Relaxed structures from a DFT study of 2H-WSe2 (P63/mmc) with V on 2% of the W sites (3.2×10²⁰ cm⁻³); bulk layered crystal, periodic array of neutral dopants, at the undoped r2SCAN+rVV10 lattice

They can include metastable forms, forms that only their symmetry keeps from distorting, and reference structures, such as a clean host or a free molecule. Many lattices were held, and may come from another functional.

A doped cell at another concentration (48 Se, 1 V and 23 W atoms, net moment 0.2 μB), relaxed in r2SCAN+rVV10 on the undoped crystal's lattice:
72
Lattice="-9.9001 -5.7158 0 -9.9001 5.7158 0 0 0 -13.1509" pbc="T T T"
Se -13.19 -1.909 -11.532
Se -9.894 -1.909 -11.533
Se -6.594 -1.915 -11.532
Se -18.146 0.945 -11.53
Se -14.845 0.947 -11.533
Se -8.241 0.947 -11.532
Se -4.939 0.944 -11.529
Se -1.643 0.915 -11.495
Se -11.542 0.951 -11.53
Se -13.164 3.821 -11.495
Se -9.922 3.822 -11.495
Se -6.592 3.802 -11.532
W -13.196 -3.807 -9.863
W -9.89 -3.808 -9.864
W -18.134 -0.96 -9.863
W -14.842 -0.959 -9.864
W -11.542 -0.955 -9.864
W -8.242 -0.959 -9.864
W -4.952 -0.961 -9.863
W -16.496 1.896 -9.864
W -13.198 1.892 -9.864
W -9.887 1.894 -9.863
W -6.59 1.897 -9.864
V -11.545 4.759 -9.863
Se -13.19 -1.909 -8.195
Se -9.894 -1.909 -8.195
Se -6.594 -1.915 -8.195
Se -18.146 0.945 -8.198
Se -14.845 0.947 -8.195
Se -8.24 0.947 -8.195
Se -4.94 0.944 -8.198
Se -1.643 0.915 -8.231
Se -11.543 0.951 -8.198
Se -13.165 3.821 -8.232
Se -9.922 3.822 -8.232
Se -6.592 3.802 -8.195
Se -9.901 -3.811 -4.96
Se -6.6 -3.81 -4.958
Se -14.85 -0.952 -4.958
Se -11.55 -0.952 -4.958
Se -8.25 -0.952 -4.958
Se -4.949 -0.953 -4.96
Se -1.65 -0.952 -4.96
Se -13.2 1.907 -4.96
Se -9.9 1.907 -4.96
Se -6.6 1.905 -4.958
Se -3.299 1.905 -4.959
Se -8.251 4.763 -4.96
W -8.251 -4.763 -3.29
W -13.2 -1.906 -3.29
W -9.9 -1.906 -3.29
W -6.599 -1.904 -3.29
W -3.299 -1.905 -3.29
W -14.849 0.953 -3.29
W -11.55 0.954 -3.29
W -8.251 0.953 -3.29
W -4.949 0.952 -3.29
W -1.65 0.952 -3.29
W -9.901 3.811 -3.29
W -6.601 3.811 -3.29
Se -9.901 -3.811 -1.621
Se -6.6 -3.81 -1.622
Se -14.85 -0.952 -1.622
Se -11.55 -0.952 -1.622
Se -8.25 -0.952 -1.622
Se -4.949 -0.953 -1.621
Se -1.65 -0.952 -1.621
Se -13.2 1.907 -1.621
Se -9.9 1.907 -1.621
Se -6.6 1.905 -1.622
Se -3.299 1.905 -1.621
Se -8.251 4.763 -1.621

A doped cell (100 Se, 1 V and 49 W atoms), relaxed in r2SCAN+rVV10 on the undoped crystal's lattice:
150
Lattice="0 0 13.1509 16.5001 0 0 8.2501 14.2895 0" pbc="T T T"
Se 1.647 0.951 1.622
Se 4.949 0.951 1.621
Se 8.251 0.951 1.621
Se 11.553 0.951 1.622
Se 3.298 3.811 1.621
Se 6.6 3.811 1.621
Se 9.902 3.811 1.621
Se 13.203 3.812 1.618
Se 16.497 3.812 1.618
Se 4.949 6.67 1.621
Se 8.251 6.67 1.621
Se 11.552 6.669 1.62
Se 14.85 6.669 1.62
Se 18.149 6.669 1.62
Se 6.6 9.53 1.622
Se 9.902 9.528 1.618
Se 13.201 9.526 1.62
Se 16.499 9.526 1.62
Se 19.798 9.528 1.618
Se 11.55 12.381 1.618
Se 14.85 12.383 1.62
Se 18.15 12.381 1.618
Se 14.85 0.919 1.656
Se 8.221 12.401 1.656
Se 21.479 12.401 1.656
W 3.297 1.903 3.288
W 6.6 1.903 3.288
W 9.903 1.903 3.288
W 13.197 1.914 3.288
W 16.503 1.914 3.288
W 4.948 4.764 3.288
W 8.252 4.764 3.288
W 11.554 4.765 3.288
W 14.85 4.765 3.288
W 18.147 4.765 3.288
W 6.6 7.625 3.288
W 9.904 7.623 3.288
W 13.202 7.622 3.288
W 16.499 7.622 3.288
W 19.797 7.623 3.288
W 8.256 10.472 3.288
W 11.551 10.478 3.288
W 14.85 10.477 3.288
W 18.149 10.478 3.288
W 21.444 10.472 3.288
W 9.909 13.335 3.288
W 13.2 13.333 3.288
W 16.5 13.333 3.288
W 19.792 13.335 3.288
V 23.1 13.337 3.288
Se 14.85 0.919 4.919
Se 8.221 12.401 4.919
Se 21.479 12.401 4.919
Se 1.647 0.951 4.954
Se 4.949 0.951 4.954
Se 8.251 0.951 4.954
Se 11.553 0.951 4.954
Se 3.298 3.811 4.954
Se 6.6 3.811 4.954
Se 9.902 3.811 4.954
Se 13.203 3.812 4.958
Se 16.497 3.812 4.958
Se 4.949 6.67 4.954
Se 8.251 6.67 4.954
Se 11.552 6.669 4.956
Se 14.85 6.669 4.956
Se 18.149 6.669 4.956
Se 6.6 9.53 4.954
Se 9.902 9.528 4.958
Se 13.201 9.526 4.956
Se 16.499 9.526 4.956
Se 19.798 9.528 4.958
Se 11.55 12.381 4.958
Se 14.85 12.383 4.956
Se 18.15 12.381 4.958
Se 3.299 1.905 8.195
Se 6.6 1.905 8.195
Se 9.901 1.905 8.195
Se 13.201 1.904 8.194
Se 16.499 1.904 8.194
Se 4.95 4.763 8.195
Se 8.25 4.763 8.195
Se 11.55 4.763 8.195
Se 14.85 4.762 8.195
Se 18.15 4.763 8.195
Se 6.6 7.622 8.195
Se 9.9 7.622 8.195
Se 13.2 7.621 8.195
Se 16.5 7.621 8.195
Se 19.801 7.622 8.195
Se 8.249 10.481 8.194
Se 11.549 10.48 8.195
Se 14.85 10.479 8.195
Se 18.151 10.48 8.195
Se 21.451 10.481 8.194
Se 9.898 13.337 8.194
Se 13.199 13.337 8.195
Se 16.501 13.337 8.195
Se 19.802 13.337 8.194
Se 23.1 13.337 8.193
W 1.649 0.952 9.863
W 4.95 0.953 9.863
W 8.25 0.953 9.863
W 11.551 0.952 9.863
W 14.85 0.951 9.863
W 3.3 3.81 9.863
W 6.6 3.811 9.863
W 9.9 3.81 9.863
W 13.2 3.809 9.863
W 16.5 3.809 9.863
W 4.95 6.669 9.863
W 8.25 6.669 9.863
W 11.549 6.668 9.863
W 14.85 6.668 9.863
W 18.151 6.668 9.863
W 6.6 9.528 9.863
W 9.898 9.527 9.863
W 13.2 9.527 9.863
W 16.501 9.527 9.863
W 19.802 9.527 9.863
W 8.249 12.385 9.863
W 11.548 12.385 9.863
W 14.85 12.385 9.863
W 18.152 12.385 9.863
W 21.451 12.385 9.863
Se 3.299 1.905 11.532
Se 6.6 1.905 11.532
Se 9.901 1.905 11.532
Se 13.201 1.904 11.533
Se 16.499 1.904 11.533
Se 4.95 4.763 11.532
Se 8.25 4.763 11.532
Se 11.55 4.763 11.531
Se 14.85 4.762 11.531
Se 18.15 4.763 11.531
Se 6.6 7.622 11.532
Se 9.9 7.622 11.531
Se 13.2 7.621 11.531
Se 16.5 7.621 11.531
Se 19.801 7.622 11.531
Se 8.249 10.481 11.533
Se 11.549 10.48 11.531
Se 14.85 10.479 11.531
Se 18.151 10.48 11.531
Se 21.451 10.481 11.533
Se 9.898 13.337 11.533
Se 13.199 13.337 11.531
Se 16.501 13.337 11.531
Se 19.802 13.337 11.533
Se 23.1 13.337 11.533
